Crystal record: RuNiPt6 (I4/mmm)

RuNiPt6 was derived from FeIrPt6 (I4/mmm) by replacing Ir by Ni, then replacing Fe by Ru.

How was it computed?
r2SCAN: meta-GGA DFT (VASP), gave the structure
MACE-MPA-0: machine-learned potential, relaxed for itself

Computing times, on virtual CPUs of a shared Intel Xeon server
Method | k-points | One run
r2SCAN (VASP) | 9×9×9 | not given
r2SCAN (GPAW) | 9×9×9 | 16 min on 8 CPUs
v2-sregTM (VASP) | 9×9×9 | not given
rSCAN (VASP) | 9×9×9 | not given
MACE-MPA-0 | n/a | under 1 s on 1 CPU
PBEsol+DMFT (w2dynamics) | 10×10×10 | not given
One run is the wall time to compute the 8-atom cell from scratch, at fixed geometry with those k-points, plus any analysis of its bands, orbitals and charges, which differs between methods. DMFT's k-points and times are for primitive cells, which can have fewer atoms, and one run covers its bands and all the iterations of its loop.

The properties listed below are for a state with no moment on Ni. The density of states is a broadened average over interpolated bands, and can be 20% or more from the value at the Fermi level itself.

What does the calculation predict?
Formation energy (eV/atom): r2SCAN gives 0.000, MACE-MPA-0 gives −0.022
Volume per atom (Å³): r2SCAN gives 14.56, MACE-MPA-0 gives 14.93
Bulk modulus (GPa): MACE-MPA-0 gives 263
Density of states at E_F (states/eV per atom): r2SCAN gives 1.47

It has no band gap in r2SCAN, and the states at the Fermi level are mainly Pt d and Ni d. Dynamical mean-field theory (PBEsol+DMFT in w2dynamics; U = 8.5 eV and J = 0.93 eV on Ni d; U = 4.7 eV and J = 0.62 eV on Ru d) describes the paramagnet at 600 K. Such results depend on U and J. The paramagnet is a Fermi liquid. It has a mass enhancement of 1.3 and no large unscreened d moment.

What is known of its stability?
At 0 K, MACE-MPA-0 finds no imaginary vibration in a supercell of 32 atoms.

Where are the atoms?
The crystal is tetragonal, I4/mmm (No. 139), with a = 3.850 Å, c = 15.714 Å. Its sites are Ru 2a (0, 0, 0); Ni 2b (0, 0, 1/2); Pt 4e (0, 0, 0.2492), 8g (0, 1/2, 0.1178).